Relaxed structures: LiFeAs

The outermost plane of Li on both faces of a (100) film of LiFeAs was replaced by Na, Ag or Cd. The film has 12 atoms in its cell. They relaxed, at the in-plane lattice that an earlier step gave it.

A (100) film of LiFeAs, about 8 Å thick, spin-polarized, relaxed in PBE (VASP):
12
Lattice="3.783 0 0 0 6.1547 0 0 0 18.6712" pbc="T T F"
As 1.891 1.619 6.414
Li 1.891 5.129 6.556
Fe 0 2.89 6.819
Li 0 0.974 8.417
Fe 1.891 3.078 8.389
As 0 4.578 8.459
As 1.891 1.577 10.212
Fe 0 3.077 10.282
Li 1.891 5.181 10.255
Fe 1.891 3.265 11.852
Li 0 1.026 12.115
As 0 4.536 12.257

A (100) film of LiFeAs, about 8 Å thick, with Na for the outermost Li, spin-polarized, relaxed in PBE (VASP):
12
Lattice="3.783 0 0 0 6.1547 0 0 0 18.8841" pbc="T T F"
Na 1.891 5.087 5.956
As 1.891 1.829 6.384
Fe 0 2.985 6.905
Li 0 0.999 8.459
Fe 1.891 3.095 8.481
As 0 4.56 8.613
As 1.891 1.595 10.271
Fe 0 3.059 10.403
Li 1.891 5.156 10.425
Fe 1.891 3.169 11.979
As 0 4.326 12.5
Na 0 1.067 12.928

A (100) film of LiFeAs, about 8 Å thick, with Ag for the outermost Li, spin-polarized, relaxed in PBE (VASP):
12
Lattice="3.783 0 0 0 6.1547 0 0 0 18.8841" pbc="T T F"
As 1.891 1.887 6.392
Ag 1.891 5.399 6.675
Fe 0 3.212 6.859
Li 0 1.03 8.238
Fe 1.891 3.188 8.47
As 0 4.642 8.772
As 1.891 1.513 10.113
Fe 0 2.966 10.414
Li 1.891 5.125 10.646
Fe 1.891 2.942 12.025
Ag 0 0.756 12.209
As 0 4.267 12.492

A (100) film of LiFeAs, about 8 Å thick, with Cd for the outermost Li, spin-polarized, relaxed in PBE (VASP):
12
Lattice="3.783 0 0 0 6.1547 0 0 0 18.8841" pbc="T T F"
Cd 1.891 5.354 6.347
As 1.891 1.966 6.359
Fe 0 3.301 6.878
Li 0 1.095 8.228
Fe 1.891 3.202 8.516
As 0 4.729 8.787
As 1.891 1.426 10.097
Fe 0 2.953 10.368
Li 1.891 5.06 10.656
Fe 1.891 2.854 12.006
Cd 0 0.801 12.537
As 0 4.189 12.525
